Relaxed structures: GaAlPSb

In GaAlPSb, one P atom in 7 was replaced by S or Ge. All runs used one cell of 28 atoms, in which the atoms and the lattice relaxed.

S substituting for P in GaAlPSb (R3m), 1 in 7, relaxed in PBEsol (VASP):
{"group": "R3", "cell": {"a": 10.853, "c": 20.097}, "sites": [["Al", "3a", 0, 0, 0.4919], ["Al", "9b", 0.0494, 0.8038, 0.1589], ["Al", "9b", 0.1433, 0.429, 0.4921], ["Ga", "3a", 0, 0, 0.0038], ["Ga", "9b", 0.0454, 0.8088, 0.6749], ["Ga", "9b", 0.143, 0.4289, 0.0083], ["P", "9b", 0.0471, 0.8097, 0.7924], ["P", "9b", 0.1426, 0.4293, 0.1257], ["S", "3a", 0, 0, 0.1258], ["Sb", "3a", 0, 0, 0.6242], ["Sb", "9b", 0.0472, 0.8102, 0.2909], ["Sb", "9b", 0.1414, 0.4256, 0.6249]]}

Ge substituting for P in GaAlPSb (R3m), 1 in 7, relaxed in PBEsol (VASP):
{"group": "R3", "cell": {"a": 10.781, "c": 20.399}, "sites": [["Al", "3a", 0, 0, 0.5091], ["Al", "9b", 0.0458, 0.2385, 0.1752], ["Al", "9b", 0.1396, 0.7159, 0.5085], ["Ga", "3a", 0, 0, 0.9896], ["Ga", "9b", 0.0485, 0.2379, 0.6581], ["Ga", "9b", 0.1443, 0.716, 0.9891], ["Ge", "3a", 0, 0, 0.8721], ["P", "9b", 0.0458, 0.2352, 0.5424], ["P", "9b", 0.143, 0.7113, 0.8737], ["Sb", "3a", 0, 0, 0.3766], ["Sb", "9b", 0.0477, 0.2377, 0.0441], ["Sb", "9b", 0.1406, 0.716, 0.3765]]}
